Relaxed structures: NbMo2SSe5

Sheets with different numbers of (001) layers were taken from layered NbMo2SSe5, stacked as in the bulk. Indices refer to the conventional cell of the ordered crystal (Cm). Each sheet stands free in vacuum, and its atoms and in-plane lattice relaxed.

NbMo2SSe5 (Cm), relaxed in rVV10:
{"group": "Cm", "cell": {"a": 17.648, "b": 3.398, "c": 6.671, "beta": 106.97}, "sites": [["Mo", "2a", 0.1118, 0, 0.0009], ["Mo", "2a", 0.4469, 0, 0.0046], ["Nb", "2a", 0.2751, 0.5, 0.005], ["S", "2a", 0.2466, 0, 0.2427], ["Se", "2a", 0.0273, 0.5, 0.7413], ["Se", "2a", 0.0866, 0.5, 0.2634], ["Se", "2a", 0.191, 0, 0.7301], ["Se", "2a", 0.3617, 0.5, 0.7429], ["Se", "2a", 0.4192, 0.5, 0.266]]}

A sheet of NbMo2SSe5 (Cm), 1 layer, relaxed in r2SCAN+D3(BJ):
9
Lattice="8.8545 -0.0021 0 -0.6341 3.2926 0 0 0 16.4187" pbc="T T F"
Se 4.466 2.567 6.515
Se 1.86 0.358 6.621
Se 7.589 1.462 6.599
Nb 3.854 0.742 8.243
Mo 6.321 2.925 8.225
Mo 0.592 1.821 8.264
S 4.469 2.568 9.723
Se 1.875 0.361 9.898
Se 7.547 1.454 9.886

A sheet of NbMo2SSe5 (Cm), 1 layer, relaxed in rVV10:
9
Lattice="8.97 -0.0022 0 -0.6424 3.3357 0 0 0 16.4187" pbc="T T F"
Se 4.521 2.6 6.483
Se 1.887 0.363 6.591
Se 7.69 1.481 6.569
Nb 3.903 0.752 8.246
Mo 6.402 2.963 8.226
Mo 0.602 1.846 8.267
S 4.524 2.601 9.742
Se 1.901 0.366 9.933
Se 7.646 1.473 9.92

A sheet of NbMo2SSe5 (Cm), 2 layers, relaxed in r2SCAN+D3(BJ):
18
Lattice="8.8527 -0.0002 0 -0.6333 3.2884 0 0 0 22.7991" pbc="T T F"
Se 4.466 2.565 6.54
Se 1.863 0.359 6.639
Se 7.587 1.461 6.62
Nb 3.854 0.742 8.269
Mo 0.595 1.82 8.285
Mo 6.319 2.922 8.251
S 4.469 2.566 9.758
Se 1.881 0.362 9.912
Se 7.551 1.454 9.898
Se 6.333 2.925 12.887
Se 3.746 0.722 12.973
Se 0.608 1.822 12.959
Nb 5.727 1.103 14.605
Mo 2.471 2.181 14.608
Mo 8.195 3.283 14.581
S 6.348 2.928 16.095
Se 0.574 1.816 16.241
Se 3.746 0.722 16.252

A sheet of NbMo2SSe5 (Cm), 2 layers, relaxed in rVV10:
18
Lattice="8.9749 -0.0007 0 -0.6422 3.3346 0 0 0 22.7991" pbc="T T F"
Se 4.52 2.6 6.476
Se 1.887 0.363 6.578
Se 7.688 1.481 6.558
Nb 3.902 0.752 8.24
Mo 6.4 2.962 8.221
Mo 0.6 1.845 8.257
S 4.522 2.6 9.748
Se 1.907 0.367 9.916
Se 7.651 1.473 9.901
Se 6.42 2.966 12.887
Se 3.807 0.733 12.971
Se 0.621 1.849 12.959
Nb 5.81 1.119 14.641
Mo 2.511 2.213 14.64
Mo 8.311 3.33 14.613
S 6.437 2.969 16.148
Se 3.804 0.733 16.318
Se 0.587 1.842 16.305
